Crystal record: FePd3B4 (Pmm2)

FePd3B4 was derived from FeNi3B4 (Pmm2; itself made from NiB by substitution) by replacing Ni by Pd.

How was it computed?
We optimised the atoms and lattice with plane-wave PBEsol in VASP, keeping the symmetry. For comparison we relaxed it with the machine-learned potential MACE-MPA-0.

Computing times, on virtual CPUs of a shared Intel Xeon server
Method | k-points | One run
PBEsol (VASP) | 12×12×5 | not given
TM (VASP) | 12×12×5 | not given
r2SCAN (GPAW) | 12×12×5 | 8.8 min on 8 CPUs
MACE-MPA-0 | n/a | under 1 s on 1 CPU
PBEsol+DMFT (w2dynamics) | 14×12×6 | not given
One run is the wall time to compute the 8-atom cell from scratch, at fixed geometry with those k-points, plus any analysis of its bands, orbitals and charges, which differs between methods. DMFT's k-points and times are for primitive cells, which can have fewer atoms, and one run covers its bands and all the iterations of its loop.

The anisotropy is the energy with the spins across an axis, as a mean over such directions, less that with them along it. Here that axis is the orthorhombic axis of 7.73 Å. It is the spin-orbit part alone, with no dipolar or shape energy, for a perfectly ordered crystal at 0 K, from the magnetic force theorem on a finer k-mesh than the one listed (in the first method, 20×21×8). In tests on 17 metals, PBEsol gave the measured sign for 16, but came within a factor of two for only 10. Bulk FePd3B4 was computed with parallel spins. At its relaxed geometry under PBEsol, the lower of two antiparallel starts ends within 15 meV per magnetic atom, so the true order is left open.

Where are the atoms?
The crystal is orthorhombic (Pmm2). Its primitive cell in fractional coordinates:
a, b, c = 3.209, 3.078, 7.727 Å; α, β, γ = 90°, 90°, 90°
B 0.5 0 0.9585
B 0.5 0.5 0.0714
B 0 0 0.4211
B 0 0.5 0.5582
Fe 0 0 0.1409
Pd 0.5 0 0.6481
Pd 0.5 0.5 0.3444
Pd 0 0.5 0.8574

What does the calculation predict?
Method | Formation energy (eV/atom) | Spin moment per atom (μB) | Volume per atom (Å³) | Magnetocrystalline anisotropy (positive for an easy axis), in meV/atom
PBEsol | −0.120 | 0.15 | 9.54 | −0.019
MACE-MPA-0 | −0.010 | n/a | 9.91 | n/a

It has no band gap in PBEsol, and the states at the Fermi level are mainly Fe d and Pd d. Dynamical mean-field theory (PBEsol+DMFT in w2dynamics; U = 6.6 eV and J = 0.82 eV on Fe d; U = 5.1 eV and J = 0.7 eV on Pd d) describes the paramagnet at 600 K. Such results depend on U and J. The paramagnet is a metal whose quasiparticles are damped, so its mass enhancement is rough. It has a mass enhancement of 2.0 and unscreened d moments of up to 1.0 μB.

What is known of its stability?
At 0 K, MACE-MPA-0 finds no imaginary vibration in a supercell of 32 atoms.